Computed properties of CoCuSi2 (Pmn21)

CoCuSi2 was derived from CoAuSi2 (Pmn21; itself made from PtSi by substitution) by replacing Au by Cu.

Structure relaxed by PBE in the program VASP.

Computing times, on virtual CPUs of a shared server
Method | k-points | One run
PBE (VASP) | 11×7×7 | 3.2 min on 1 CPU
r2SCAN (VASP) | 11×7×7 | 9 min on 2 CPUs
One run is the wall time to compute the 8-atom cell from scratch, at fixed geometry with those k-points, plus any analysis of its bands, orbitals and charges, which differs between methods.

The density of states is a broadened average over interpolated bands, and can be 20% or more from the value at the Fermi level itself. The properties listed below are for a state with no moment on Co.

data_CoCuSi2
_symmetry_space_group_name_H-M 'Pmn21'
_symmetry_Int_Tables_number 31
_cell_length_a 3.39
_cell_length_b 5.21
_cell_length_c 5.693
_cell_angle_alpha 90
_cell_angle_beta 90
_cell_angle_gamma 90
loop_
_atom_site_label
_atom_site_fract_x
_atom_site_fract_y
_atom_site_fract_z
Si1 0 0.9368 0.4203
Si2 0 0.4161 0.0851
Co1 0 0.7547 0.8109
Cu1 0 0.2671 0.6837

Property | PBE
Formation energy (eV/atom) | −0.208
Volume per atom (Å³) | 12.57
Density of states at E_F (states/eV per atom) | 0.39

It has no band gap in PBE, and the states at the Fermi level are mainly Co d. The machine-learned potential SevenNet-l3i5 has no result, as it relaxes the crystal to another structure.